Relaxed structures: Mo5B6

The amount of V in Mo5B6 was varied, by putting it in place of one Mo atom (site 1 of 3) in cells of 22 and 11 atoms. In each cell the atoms and the lattice relaxed.

Mo5B6 (Cmmm), relaxed in PBE (our DFT code):
{"group": "Cmmm", "cell": {"a": 3.085, "b": 22.447, "c": 3.159}, "sites": [["B", "4i", 0, 0.2727, 0], ["B", "4j", 0, 0.0833, 0.5], ["B", "4j", 0, 0.4598, 0.5], ["Mo", "2a", 0, 0, 0], ["Mo", "4i", 0, 0.3855, 0], ["Mo", "4j", 0, 0.1956, 0.5]]}

Mo5B6 (Cmmm), relaxed in r2SCAN+SOC (our DFT code):
{"group": "Cmmm", "cell": {"a": 3.078, "b": 22.368, "c": 3.147}, "sites": [["B", "4i", 0, 0.2728, 0], ["B", "4j", 0, 0.0834, 0.5], ["B", "4j", 0, 0.4598, 0.5], ["Mo", "2a", 0, 0, 0], ["Mo", "4i", 0, 0.3854, 0], ["Mo", "4j", 0, 0.1956, 0.5]]}

V substituting for Mo (site 1 of 3) in Mo5B6 (Cmmm), 10% V, relaxed in r2SCAN (our DFT code):
22
Lattice="-0.4182 3.0373 3.1418 0.4182 -3.0373 3.1418 11.2253 -0.0024 0" pbc="T T T"
B 1.091 -1.397 1.571
Mo 6.921 -0.595 1.571
B 9.363 -0.258 1.571
B 1.842 0.253 1.571
Mo 4.325 0.604 1.571
B 10.111 1.393 1.571
B 6.461 -2.206 3.142
Mo 8.875 -1.873 3.141
Mo 2.741 -1.17 3.144
Mo 11.212 -0.004 3.144
B 6.043 0.831 3.142
Mo 8.456 1.164 3.142
Mo 2.323 1.867 3.14
B 4.838 2.213 3.127
Mo 10.793 3.033 3.14
B 5.256 -0.824 3.157
B 1.089 -1.398 4.713
V 6.916 -0.595 4.713
B 9.347 -0.261 4.713
B 1.843 0.254 4.713
Mo 4.328 0.586 4.713
B 10.113 1.39 4.713

V substituting for Mo (site 1 of 3) in Mo5B6 (Cmmm), 10% V, relaxed in PBEsol (VASP):
22
Lattice="-0.4169 3.0282 3.1278 0.4169 -3.0282 3.1278 11.1887 -0.0027 0" pbc="T T T"
B 1.089 -1.393 1.564
Mo 6.9 -0.593 1.564
B 9.329 -0.259 1.564
B 1.84 0.253 1.564
Mo 4.309 0.601 1.564
B 10.078 1.389 1.564
B 6.441 -2.199 3.128
Mo 8.844 -1.868 3.127
Mo 2.735 -1.166 3.129
B 5.237 -0.822 3.142
Mo 11.175 -0.004 3.129
B 6.024 0.829 3.128
Mo 8.427 1.16 3.128
Mo 2.318 1.862 3.126
B 4.82 2.206 3.113
Mo 10.758 3.024 3.127
B 1.086 -1.393 4.692
V 6.893 -0.593 4.692
B 9.313 -0.261 4.692
B 1.84 0.253 4.692
Mo 4.312 0.584 4.692
B 10.079 1.385 4.692

V substituting for Mo (site 1 of 3) in Mo5B6 (Cmmm), 10% V, relaxed in PBE (our DFT code):
22
Lattice="-0.4191 3.0442 3.1545 0.4191 -3.0442 3.1545 11.2625 -0.0008 0" pbc="T T T"
B 1.094 -1.4 1.577
Mo 6.944 -0.595 1.577
B 9.396 -0.258 1.577
B 1.845 0.254 1.577
Mo 4.34 0.606 1.577
B 10.145 1.398 1.577
B 4.856 2.219 3.14
B 6.479 -2.21 3.155
Mo 8.906 -1.876 3.154
Mo 2.748 -1.173 3.156
B 5.275 -0.825 3.169
Mo 11.249 -0.003 3.156
B 6.06 0.834 3.154
Mo 8.487 1.168 3.155
Mo 2.328 1.872 3.153
Mo 10.83 3.042 3.153
B 1.092 -1.401 4.732
V 6.938 -0.595 4.732
B 9.382 -0.26 4.732
B 1.846 0.254 4.732
Mo 4.342 0.588 4.732
B 10.147 1.395 4.732

V substituting for Mo (site 1 of 3) in Mo5B6 (Cmmm), 10% V, relaxed in r2SCAN+SOC (our DFT code):
22
Lattice="-0.4184 3.0384 3.1421 0.4184 -3.0384 3.1421 11.2203 -0.0039 0" pbc="T T T"
B 1.091 -1.397 1.571
Mo 6.917 -0.596 1.571
B 9.358 -0.26 1.571
B 1.842 0.253 1.571
Mo 4.323 0.604 1.571
B 10.107 1.392 1.571
B 6.458 -2.207 3.142
Mo 8.871 -1.875 3.142
Mo 2.739 -1.171 3.144
Mo 11.207 -0.006 3.144
B 6.04 0.831 3.142
Mo 8.453 1.163 3.142
Mo 2.321 1.867 3.14
B 4.834 2.213 3.127
Mo 10.788 3.033 3.14
B 5.253 -0.825 3.157
B 1.089 -1.398 4.713
V 6.912 -0.596 4.713
B 9.343 -0.262 4.713
B 1.843 0.254 4.713
Mo 4.326 0.586 4.713
B 10.108 1.39 4.713

V substituting for Mo (site 1 of 3) in Mo5B6 (Cmmm), 20% V, relaxed in r2SCAN (our DFT code):
11
Lattice="0.4172 -3.0308 0 0 0 3.1281 -10.7462 -3.0234 0" pbc="T T T"
Mo -8.011 -4.191 0
B -5.481 -3.843 0
Mo 0.391 -3.034 0
B -4.708 -2.192 0
Mo -2.366 -1.87 0
B -9.665 -4.419 1.564
V -3.87 -3.621 1.564
B -1.47 -3.291 1.564
B -8.918 -2.772 1.564
Mo -6.423 -2.428 1.564
B -0.708 -1.642 1.564

V substituting for Mo (site 1 of 3) in Mo5B6 (Cmmm), 20% V, relaxed in PBEsol (VASP):
11
Lattice="0.4159 -3.0211 0 0 0 3.1146 -10.7119 -3.0137 0" pbc="T T T"
Mo -7.981 -4.177 0
B -5.467 -3.831 0
Mo 0.39 -3.025 0
B -4.691 -2.185 0
Mo -2.359 -1.864 0
B -9.634 -4.404 1.557
V -3.857 -3.609 1.557
B -1.469 -3.281 1.557
B -8.886 -2.762 1.557
Mo -6.404 -2.421 1.557
B -0.707 -1.636 1.557

V substituting for Mo (site 1 of 3) in Mo5B6 (Cmmm), 20% V, relaxed in PBE (our DFT code):
11
Lattice="0.4181 -3.0371 0 0 0 3.1416 -10.7837 -3.0318 0" pbc="T T T"
Mo -8.041 -4.202 0
B -5.5 -3.852 0
Mo 0.392 -3.041 0
B -4.727 -2.198 0
Mo -2.371 -1.874 0
B -9.7 -4.43 1.571
V -3.884 -3.629 1.571
B -1.472 -3.297 1.571
B -8.952 -2.78 1.571
Mo -6.445 -2.435 1.571
B -0.711 -1.645 1.571

V substituting for Mo (site 1 of 3) in Mo5B6 (Cmmm), 20% V, relaxed in r2SCAN+SOC (our DFT code):
11
Lattice="0.4173 -3.0311 0 0 0 3.1284 -10.7431 -3.0231 0" pbc="T T T"
Mo -8.008 -4.191 0
B -5.48 -3.843 0
Mo 0.391 -3.035 0
B -4.707 -2.192 0
Mo -2.365 -1.87 0
B -9.662 -4.419 1.564
V -3.868 -3.621 1.564
B -1.468 -3.291 1.564
B -8.916 -2.772 1.564
Mo -6.421 -2.428 1.564
B -0.708 -1.642 1.564
